Relaxed structures from a DFT study of Ag on Ti's site in TiO2 (P42/mnm)

They can include metastable forms and reference structures, such as a clean host or a free molecule. Learned potentials proposed many of the starting structures, and made any amorphous part.

A periodic cell (AgO52Ti25, charge +1), relaxed in DD-RSH-CAM:
78
Lattice="9.1927 0 -2.9531 0 4.5963 -8.8593 4.5963 9.1927 0" pbc="T T T"
Ti 6.865 6.939 -10.355
O 8.304 5.492 -10.295
O 10.101 8.304 -10.335
O 8.323 10.078 -10.338
Ti 11.48 11.491 -10.284
O 10.091 12.896 -10.329
Ti 4.629 4.618 -8.865
O 1.406 5.986 -8.86
O 6.015 6.004 -8.862
O 10.612 6.004 -8.853
O 3.176 7.76 -8.865
O 7.798 7.781 -8.864
Ti 4.574 9.195 -8.866
O 6.018 10.588 -8.864
O 10.616 10.602 -8.853
O 7.798 12.371 -8.862
Ti 9.195 4.596 -8.809
Ti 9.205 9.145 -8.849
O 12.386 12.378 -8.845
O 5.495 3.706 -7.379
O 3.72 5.487 -7.381
O 8.313 5.483 -7.376
Ti 6.897 6.897 -7.371
O 5.491 8.298 -7.389
O 10.095 8.299 -7.384
O 3.712 10.074 -7.383
O 8.318 10.074 -7.386
O 12.91 10.078 -7.386
Ti 6.944 11.454 -7.417
Ti 11.496 11.488 -7.359
O 0.905 3.69 -7.343
Ti 2.322 6.888 -7.35
O 3.198 3.185 -5.917
O 7.794 3.187 -5.896
Ti 4.592 4.587 -5.921
Ti 9.182 4.579 -5.876
O 6.016 6.004 -5.905
O 10.613 6.01 -5.901
O 3.198 7.777 -5.913
O 7.792 7.782 -5.907
Ti 4.617 9.202 -5.933
Ti 9.212 9.199 -5.893
O 6.015 10.6 -5.917
O 10.61 10.601 -5.896
Ti 2.301 2.301 -4.454
Ti 11.491 6.901 -4.465
O 12.903 10.096 -4.471
Ti 6.865 2.333 -4.391
O 0.9 3.706 -4.426
O 5.492 3.712 -4.426
O 10.098 3.712 -4.431
O 3.714 5.485 -4.429
O 8.32 5.486 -4.423
Ti 2.307 6.89 -4.428
Ti 6.905 6.891 -4.438
O 5.497 8.302 -4.436
O 10.09 8.298 -4.43
O 8.315 10.078 -4.433
O 1.421 1.408 -2.969
O 6.01 1.414 -2.951
O 3.194 3.184 -2.958
Ti 4.607 4.634 -2.962
O 3.196 7.78 -2.958
Ti 4.617 9.198 -3.001
Ti 9.183 9.173 -2.953
O 7.791 3.195 -2.949
Ti 9.247 4.604 -2.946
O 6.012 6.005 -2.949
O 10.631 6.023 -2.946
O 7.795 7.781 -2.949
O 12.404 7.798 -2.95
O 3.72 0.89 -1.482
Ti 2.331 2.301 -1.523
O 5.488 3.707 -1.475
O 3.709 5.481 -1.476
Ti 6.952 6.849 -1.46
O 5.506 8.291 -1.518
Ag 4.607 9.191 -0.003

A periodic cell (AgO52Ti25, net moment 1 μB), relaxed in DD-RSH-CAM:
78
Lattice="9.1927 0 -2.9531 0 4.5963 -8.8593 4.5963 9.1927 0" pbc="T T T"
O 8.29 5.506 -10.267
Ti 6.857 6.939 -10.342
O 10.091 8.31 -10.318
O 8.303 10.078 -10.326
Ti 11.469 11.476 -10.321
O 10.073 12.895 -10.317
Ag 0.005 4.602 -8.851
Ti 4.628 4.612 -8.853
Ti 9.193 4.598 -8.854
O 6.005 6.012 -8.854
O 10.617 6.015 -8.854
O 1.507 6.096 -8.852
O 3.225 7.821 -8.854
O 7.787 7.785 -8.851
O 6.014 10.613 -8.851
O 7.792 12.387 -8.851
Ti 4.596 9.207 -8.836
Ti 9.22 9.169 -8.849
O 10.593 10.588 -8.832
O 12.37 12.374 -8.85
O 5.49 3.715 -7.376
O 3.725 5.503 -7.368
O 8.302 5.489 -7.37
Ti 2.329 6.91 -7.366
Ti 6.918 6.902 -7.37
O 5.498 8.317 -7.377
O 10.085 8.301 -7.373
O 3.709 10.084 -7.366
O 8.304 10.082 -7.372
O 12.908 10.093 -7.38
Ti 6.949 11.461 -7.387
Ti 11.511 11.485 -7.371
O 0.907 3.691 -7.313
O 3.202 3.197 -5.904
O 7.781 3.19 -5.899
Ti 4.593 4.596 -5.914
Ti 9.185 4.599 -5.897
O 6.01 6.013 -5.895
O 10.593 5.997 -5.915
O 3.208 7.803 -5.883
O 7.789 7.787 -5.901
Ti 4.607 9.195 -5.899
Ti 9.205 9.2 -5.881
O 6.019 10.61 -5.896
O 10.597 10.603 -5.893
O 12.892 10.108 -4.483
Ti 2.282 2.311 -4.428
Ti 6.853 2.338 -4.409
O 0.89 3.705 -4.417
O 5.495 3.717 -4.425
O 10.091 3.716 -4.43
O 3.714 5.497 -4.424
O 8.302 5.482 -4.42
Ti 2.301 6.895 -4.423
Ti 6.88 6.896 -4.426
Ti 11.473 6.891 -4.434
O 5.497 8.309 -4.426
O 10.075 8.296 -4.429
O 8.31 10.083 -4.42
O 3.208 3.212 -2.963
Ti 9.207 4.596 -2.959
O 1.429 1.425 -2.947
O 6.007 1.412 -2.945
O 7.786 3.186 -2.945
Ti 4.577 4.625 -2.945
O 6.013 6.015 -2.945
O 10.574 5.977 -2.942
O 12.292 7.703 -2.944
O 3.183 7.783 -2.941
O 7.795 7.787 -2.942
Ti 4.603 9.198 -2.942
Ti 9.17 9.188 -2.943
O 3.727 0.904 -1.479
Ti 2.329 2.326 -1.477
O 5.497 3.721 -1.47
O 3.708 5.489 -1.478
Ti 6.943 6.859 -1.457
O 5.509 8.293 -1.529

A periodic cell (AgO52Ti25, charge -1, net moment 2 μB), relaxed in DD-RSH-CAM:
78
Lattice="9.1927 0 -2.9531 0 4.5963 -8.8593 4.5963 9.1927 0" pbc="T T T"
Ti 6.892 6.895 -10.343
O 10.084 8.297 -10.326
O 8.304 10.068 -10.338
Ti 11.48 11.474 -10.334
O 10.076 12.896 -10.323
O 8.241 5.547 -10.165
Ag 0.002 4.596 -8.859
Ti 4.615 4.616 -8.857
Ti 9.194 4.594 -8.862
O 10.613 6.013 -8.856
O 1.49 6.075 -8.858
O 3.217 7.812 -8.858
Ti 4.599 9.188 -8.855
Ti 9.193 9.182 -8.857
O 6.003 10.619 -8.858
O 10.584 10.588 -8.853
O 7.775 12.391 -8.859
O 12.364 12.372 -8.86
O 5.975 6.023 -8.843
O 7.769 7.804 -8.842
O 5.48 3.713 -7.393
O 3.708 5.488 -7.371
O 8.298 5.495 -7.356
Ti 2.31 6.902 -7.372
Ti 6.913 6.897 -7.377
O 5.491 8.315 -7.387
O 10.083 8.298 -7.381
O 3.709 10.087 -7.38
O 8.305 10.075 -7.379
O 12.9 10.092 -7.412
Ti 6.909 11.491 -7.383
Ti 11.501 11.482 -7.389
O 0.951 3.642 -7.21
O 3.222 3.174 -5.89
O 7.761 3.207 -5.928
Ti 4.597 4.584 -5.908
Ti 9.184 4.593 -5.908
O 6.007 6.003 -5.905
O 10.593 5.994 -5.917
O 3.201 7.794 -5.895
O 7.786 7.785 -5.906
Ti 4.609 9.197 -5.903
Ti 9.199 9.205 -5.903
O 6.032 10.581 -5.884
O 10.572 10.614 -5.921
O 12.843 10.146 -4.602
O 5.495 8.294 -4.455
Ti 2.294 2.306 -4.423
Ti 6.886 2.298 -4.428
O 0.893 3.697 -4.4
O 5.489 3.713 -4.432
O 10.085 3.702 -4.431
O 3.71 5.49 -4.431
O 8.302 5.473 -4.425
Ti 2.303 6.894 -4.429
Ti 6.882 6.893 -4.436
Ti 11.483 6.885 -4.438
O 10.085 8.3 -4.441
O 8.313 10.076 -4.419
O 1.429 1.416 -2.951
O 6.019 1.397 -2.952
O 3.209 3.2 -2.959
O 7.791 3.17 -2.954
Ti 4.601 4.606 -2.953
Ti 9.194 4.599 -2.957
O 6.024 5.984 -2.969
O 10.577 5.976 -2.953
O 12.303 7.713 -2.953
O 3.18 7.775 -2.956
O 7.818 7.765 -2.969
Ti 9.177 9.171 -2.954
Ti 4.603 9.194 -2.948
O 5.552 8.241 -1.647
O 3.718 0.892 -1.489
Ti 2.314 2.315 -1.477
O 5.489 3.721 -1.474
O 3.709 5.491 -1.486
Ti 6.901 6.889 -1.469

A periodic cell (AgO52Ti25, charge -2, net moment 1 μB), relaxed in DD-RSH-CAM:
78
Lattice="9.1927 0 -2.9531 0 4.5963 -8.8593 4.5963 9.1927 0" pbc="T T T"
Ti 6.926 6.859 -10.347
O 10.083 8.295 -10.321
O 8.292 10.062 -10.335
Ti 11.49 11.465 -10.348
O 10.068 12.891 -10.321
O 8.258 5.531 -10.177
Ag 0.002 4.596 -8.859
Ti 4.614 4.637 -8.859
Ti 9.22 4.569 -8.869
O 10.618 6.016 -8.857
O 1.537 6.116 -8.858
O 3.239 7.842 -8.858
Ti 4.618 9.171 -8.858
Ti 9.192 9.193 -8.858
O 6.003 10.634 -8.853
O 7.766 12.396 -8.855
O 12.356 12.376 -8.867
O 5.976 6.02 -8.845
O 7.775 7.795 -8.844
O 10.569 10.585 -8.849
O 5.475 3.719 -7.403
O 3.71 5.491 -7.368
O 8.304 5.503 -7.358
Ti 2.303 6.917 -7.378
Ti 6.942 6.889 -7.373
O 5.501 8.317 -7.394
O 10.085 8.295 -7.377
O 3.717 10.092 -7.374
O 8.3 10.057 -7.381
O 12.898 10.102 -7.433
Ti 6.9 11.501 -7.372
Ti 11.49 11.497 -7.399
O 1.012 3.585 -7.08
O 7.733 3.247 -5.956
O 3.265 3.153 -5.865
Ti 4.588 4.573 -5.905
Ti 9.177 4.589 -5.908
O 6.009 6.005 -5.907
O 10.587 5.99 -5.924
O 3.207 7.799 -5.888
O 7.784 7.784 -5.904
Ti 4.617 9.2 -5.903
Ti 9.206 9.215 -5.907
O 6.06 10.541 -5.856
O 10.529 10.635 -5.947
O 12.782 10.204 -4.732
O 5.49 8.286 -4.454
Ti 2.305 2.291 -4.412
Ti 6.893 2.286 -4.44
O 0.896 3.687 -4.379
O 5.494 3.732 -4.431
O 10.077 3.696 -4.437
O 3.709 5.494 -4.435
O 8.292 5.471 -4.418
Ti 2.302 6.894 -4.429
Ti 6.852 6.899 -4.439
Ti 11.491 6.871 -4.433
O 10.084 8.297 -4.444
O 8.319 10.07 -4.408
O 6.027 1.392 -2.957
O 3.224 3.204 -2.962
O 7.791 3.154 -2.958
Ti 4.603 4.596 -2.953
Ti 9.175 4.616 -2.953
O 10.554 5.947 -2.953
O 6.019 5.993 -2.967
O 12.257 7.672 -2.954
O 3.176 7.772 -2.955
O 7.817 7.768 -2.967
Ti 9.179 9.151 -2.952
O 1.437 1.413 -2.945
Ti 4.574 9.219 -2.942
O 5.536 8.257 -1.635
O 3.725 0.898 -1.49
Ti 2.304 2.323 -1.463
O 5.502 3.727 -1.477
O 3.711 5.493 -1.49
Ti 6.868 6.928 -1.464

A periodic cell (AgO52Ti25, charge -3), relaxed in DD-RSH-CAM:
78
Lattice="9.1927 0 -2.9531 0 4.5963 -8.8593 4.5963 9.1927 0" pbc="T T T"
Ti 11.481 11.46 -10.355
Ti 6.919 6.855 -10.337
O 10.077 8.285 -10.315
O 8.3 10.05 -10.339
O 10.071 12.896 -10.312
O 8.178 5.604 -10.025
Ag 0.002 4.596 -8.859
Ti 4.603 4.634 -8.853
Ti 9.197 4.597 -8.881
O 10.617 6.018 -8.853
O 1.576 6.144 -8.858
O 3.252 7.864 -8.855
Ti 4.622 9.19 -8.858
Ti 9.172 9.193 -8.854
O 6.003 10.64 -8.856
O 7.768 12.402 -8.858
O 12.353 12.371 -8.865
O 5.926 6.049 -8.816
O 7.746 7.84 -8.815
O 10.562 10.58 -8.842
O 5.473 3.72 -7.405
O 3.701 5.487 -7.359
Ti 2.308 6.918 -7.384
Ti 6.92 6.898 -7.374
O 5.496 8.33 -7.384
O 10.082 8.293 -7.375
O 3.714 10.1 -7.373
O 8.304 10.066 -7.374
O 12.899 10.103 -7.434
Ti 6.878 11.526 -7.365
Ti 11.498 11.488 -7.407
O 8.295 5.506 -7.339
O 1.012 3.588 -7.067
O 7.733 3.242 -5.958
O 3.265 3.155 -5.863
Ti 4.596 4.567 -5.898
Ti 9.181 4.588 -5.92
O 6.006 6.003 -5.907
O 10.584 5.982 -5.931
O 3.21 7.806 -5.88
O 7.786 7.785 -5.904
Ti 4.612 9.201 -5.892
Ti 9.201 9.221 -5.914
O 6.061 10.547 -5.854
O 10.528 10.633 -5.948
O 12.782 10.2 -4.744
O 5.498 8.282 -4.472
O 10.092 8.302 -4.453
Ti 2.298 2.3 -4.405
Ti 6.917 2.261 -4.447
O 0.895 3.686 -4.378
O 5.489 3.722 -4.438
O 10.079 3.688 -4.438
O 3.711 5.496 -4.437
O 8.297 5.458 -4.428
Ti 2.302 6.894 -4.428
Ti 6.875 6.891 -4.439
Ti 11.485 6.868 -4.427
O 8.32 10.069 -4.406
O 6.025 1.386 -2.954
O 7.791 3.149 -2.956
O 3.232 3.209 -2.97
Ti 4.622 4.596 -2.957
Ti 9.171 4.596 -2.953
O 6.048 5.948 -2.996
O 10.541 5.925 -2.957
O 12.217 7.644 -2.954
O 7.867 7.739 -2.996
O 3.176 7.77 -2.959
Ti 9.189 9.153 -2.958
O 1.44 1.417 -2.947
Ti 4.6 9.19 -2.93
O 5.616 8.184 -1.786
O 3.722 0.893 -1.5
Ti 2.312 2.329 -1.458
O 5.493 3.739 -1.473
O 3.716 5.504 -1.497
Ti 6.874 6.931 -1.474

A periodic cell (AgO52Ti25, charge -1), relaxed in DD-RSH-CAM:
78
Lattice="9.1927 0 -2.9531 0 4.5963 -8.8593 4.5963 9.1927 0" pbc="T T T"
O 8.281 5.511 -10.254
Ti 6.86 6.929 -10.337
O 10.086 8.302 -10.311
O 8.286 10.067 -10.318
Ti 11.464 11.459 -10.344
O 10.065 12.887 -10.317
Ag 0.005 4.601 -8.851
Ti 4.626 4.606 -8.856
Ti 9.198 4.604 -8.889
O 5.996 6.013 -8.851
O 10.626 6.02 -8.856
O 1.591 6.171 -8.852
O 3.273 7.876 -8.853
Ti 9.223 9.171 -8.85
O 12.359 12.368 -8.855
O 7.784 7.784 -8.85
Ti 4.615 9.216 -8.829
O 6.019 10.637 -8.848
O 10.573 10.573 -8.812
O 7.791 12.397 -8.848
O 5.491 3.716 -7.377
O 3.737 5.508 -7.365
O 8.293 5.487 -7.373
Ti 2.337 6.925 -7.385
Ti 6.922 6.899 -7.374
O 5.513 8.328 -7.371
O 10.076 8.293 -7.368
O 3.717 10.09 -7.358
O 8.295 10.077 -7.369
O 12.914 10.1 -7.378
Ti 6.946 11.474 -7.368
Ti 11.521 11.482 -7.389
O 0.915 3.685 -7.297
O 3.212 3.203 -5.898
O 7.776 3.187 -5.905
Ti 4.595 4.596 -5.911
Ti 9.187 4.602 -5.914
O 6.011 6.017 -5.897
O 10.579 5.981 -5.934
O 3.221 7.818 -5.863
O 7.789 7.782 -5.899
Ti 4.602 9.191 -5.882
Ti 9.203 9.2 -5.882
O 6.025 10.613 -5.89
O 10.588 10.596 -5.899
O 12.884 10.115 -4.499
Ti 2.269 2.313 -4.411
Ti 6.856 2.326 -4.429
O 0.885 3.699 -4.418
O 5.505 3.722 -4.427
O 10.083 3.71 -4.438
O 3.722 5.506 -4.429
O 8.286 5.471 -4.426
Ti 2.3 6.893 -4.421
Ti 6.875 6.898 -4.422
Ti 11.465 6.877 -4.419
O 5.506 8.312 -4.423
O 10.064 8.291 -4.43
O 8.309 10.083 -4.419
O 3.226 3.226 -2.982
Ti 9.189 4.588 -2.964
O 1.441 1.433 -2.941
O 6.009 1.403 -2.948
O 7.78 3.161 -2.948
Ti 4.574 4.621 -2.944
O 10.527 5.924 -2.944
O 6.016 6.015 -2.946
O 12.208 7.627 -2.945
O 3.174 7.78 -2.939
O 7.804 7.786 -2.945
Ti 4.599 9.192 -2.909
Ti 9.171 9.195 -2.941
O 3.736 0.913 -1.479
Ti 2.332 2.344 -1.453
O 5.513 3.732 -1.478
O 3.714 5.496 -1.485
Ti 6.94 6.869 -1.462
O 5.519 8.288 -1.542
